Crystal record: Ti8Cr (I4/mmm)

This crystal was built from V8Cr (I4/mmm) by replacing V by Ti.

Structure relaxed by PBEsol in our DFT code. Also run on that structure: the hybrid HSE06 (our DFT code) and the hybrid HSEsol (our DFT code). Relaxed separately: the machine-learned potential PET-OMat-S.

Computing times, on virtual CPUs of a shared AMD EPYC server
Method | k-points | One run
PBEsol (our DFT code) | 10×10×10 | 76 s on 1 CPU
MS1 (VASP) | 10×10×10 | not given
r2SCAN (GPAW) | 10×10×10 | not given
HSE06 (our DFT code) | 10×10×10 | 94 s on 16 CPUs
HSEsol (our DFT code) | 10×10×10 | 93 s on 16 CPUs
PET-OMat-S | n/a | under 1 s on 1 CPU
PBEsol+DMFT (w2dynamics) | 12×12×12 | not given
One run is the wall time to compute the 9-atom cell from scratch, at fixed geometry with those k-points, plus any analysis of its bands, orbitals and charges, which differs between methods. DMFT's k-points and times are for primitive cells, which can have fewer atoms, and one run covers its bands and all the iterations of its loop.

A machine-learned potential finds that this structure, once disturbed, distorts and gains at least 20 meV per atom. The properties listed below are for a state with no moment on Cr. HSE06 tends to make a metal's bands too wide and its moments too large, so a GGA is often nearer to measurement. HSEsol tends to make a metal's bands too wide and its moments too large, so a GGA is often nearer to measurement. HSEsol is HSE06's screened hybrid on PBEsol in place of PBE. The density of states is a broadened average over interpolated bands, and can be 20% or more from the value at the Fermi level itself.

Property | Method and value
Formation energy (eV/atom) | PBEsol gives 0.083, PET-OMat-S gives 0.073
Volume per atom (Å³) | PBEsol gives 15.93, PET-OMat-S gives 16.61
Density of states at E_F (states/eV per atom) | PBEsol gives 1.83, HSE06 gives 1.16, HSEsol gives 1.18
Highest phonon at Γ (cm⁻¹) | PBEsol gives 255, PET-OMat-S gives 240

It has no band gap in PBEsol, and the states at the Fermi level are mainly Ti d. It has none in HSE06 or HSEsol either. Dynamical mean-field theory (PBEsol+DMFT in w2dynamics; U = 4.5 eV and J = 0.7 eV on Cr d; U = 3.7 eV and J = 0.57 eV on Ti d) describes the paramagnet at 600 K. Such results depend on U and J. The paramagnet is a Fermi liquid. It has a mass enhancement of 1.3 and no large unscreened d moment.

At 0 K, PBEsol finds it unstable, with imaginary vibration at the zone centre (down to 87i cm⁻¹). In PBEsol it is unstable against its elements.

The crystal is tetragonal, I4/mmm (No. 139), with a = 9.647 Å, c = 3.081 Å. Its sites are Ti 8h (0.348, 0.348, 0), 8i (0, 0.334, 0); Cr 2a (0, 0, 0).